Relaxed structures: FePt

In FePt, one Pt atom in 16 was replaced by Cd, In or Sb. All runs used one cell of 32 atoms, in which the atoms and the lattice relaxed.

Cd substituting for Pt in FePt (P4/mmm), 1 in 16, spin-polarized, relaxed in r2SCAN:
{"group": "I4/mmm", "cell": {"a": 7.74, "c": 14.993}, "sites": [["Cd", "2b", 0, 0, 0.5], ["Fe", "16n", 0, 0.2444, 0.1261], ["Fe", "16n", 0, 0.2606, 0.3737], ["Pt", "2a", 0, 0, 0], ["Pt", "4c", 0, 0.5, 0], ["Pt", "4d", 0, 0.5, 0.25], ["Pt", "4e", 0, 0, 0.2588], ["Pt", "8f", 0.25, 0.25, 0.25], ["Pt", "8h", 0.2498, 0.2498, 0]]}

Cd substituting for Pt in FePt (P4/mmm), 1 in 16, spin-polarized, relaxed in PBEsol:
{"group": "I4/mmm", "cell": {"a": 7.618, "c": 14.916}, "sites": [["Cd", "2b", 0, 0, 0.5], ["Fe", "16n", 0, 0.2477, 0.1255], ["Fe", "16n", 0, 0.2575, 0.3736], ["Pt", "2a", 0, 0, 0], ["Pt", "4c", 0, 0.5, 0], ["Pt", "4d", 0, 0.5, 0.25], ["Pt", "4e", 0, 0, 0.2541], ["Pt", "8f", 0.25, 0.25, 0.25], ["Pt", "8h", 0.2493, 0.2493, 0]]}

In substituting for Pt in FePt (P4/mmm), 1 in 16, spin-polarized, relaxed in r2SCAN:
{"group": "I4/mmm", "cell": {"a": 7.726, "c": 15.066}, "sites": [["Fe", "16n", 0, 0.2451, 0.1259], ["Fe", "16n", 0, 0.2607, 0.3728], ["In", "2b", 0, 0, 0.5], ["Pt", "2a", 0, 0, 0], ["Pt", "4c", 0, 0.5, 0], ["Pt", "4d", 0, 0.5, 0.25], ["Pt", "4e", 0, 0, 0.2572], ["Pt", "8f", 0.25, 0.25, 0.25], ["Pt", "8h", 0.25, 0.25, 0]]}

In substituting for Pt in FePt (P4/mmm), 1 in 16, spin-polarized, relaxed in PBEsol:
{"group": "I4/mmm", "cell": {"a": 7.612, "c": 14.957}, "sites": [["Fe", "16n", 0, 0.2476, 0.1255], ["Fe", "16n", 0, 0.2578, 0.3731], ["In", "2b", 0, 0, 0.5], ["Pt", "2a", 0, 0, 0], ["Pt", "4c", 0, 0.5, 0], ["Pt", "4d", 0, 0.5, 0.25], ["Pt", "4e", 0, 0, 0.2536], ["Pt", "8f", 0.25, 0.25, 0.25], ["Pt", "8h", 0.249, 0.249, 0]]}

Sb substituting for Pt in FePt (P4/mmm), 1 in 16, spin-polarized, relaxed in r2SCAN:
{"group": "I4/mmm", "cell": {"a": 7.69, "c": 15.206}, "sites": [["Fe", "16n", 0, 0.2482, 0.1255], ["Fe", "16n", 0, 0.2584, 0.3716], ["Pt", "2a", 0, 0, 0], ["Pt", "4c", 0, 0.5, 0], ["Pt", "4d", 0, 0.5, 0.25], ["Pt", "4e", 0, 0, 0.2524], ["Pt", "8f", 0.25, 0.25, 0.25], ["Pt", "8h", 0.25, 0.25, 0.5], ["Sb", "2b", 0, 0, 0.5]]}

Sb substituting for Pt in FePt (P4/mmm), 1 in 16, spin-polarized, relaxed in PBEsol:
{"group": "I4/mmm", "cell": {"a": 7.6, "c": 15.026}, "sites": [["Fe", "16n", 0, 0.2484, 0.1254], ["Fe", "16n", 0, 0.2572, 0.3721], ["Pt", "2a", 0, 0, 0], ["Pt", "4c", 0, 0.5, 0], ["Pt", "4d", 0, 0.5, 0.25], ["Pt", "4e", 0, 0, 0.2516], ["Pt", "8f", 0.25, 0.25, 0.25], ["Pt", "8h", 0.2493, 0.2493, 0], ["Sb", "2b", 0, 0, 0.5]]}
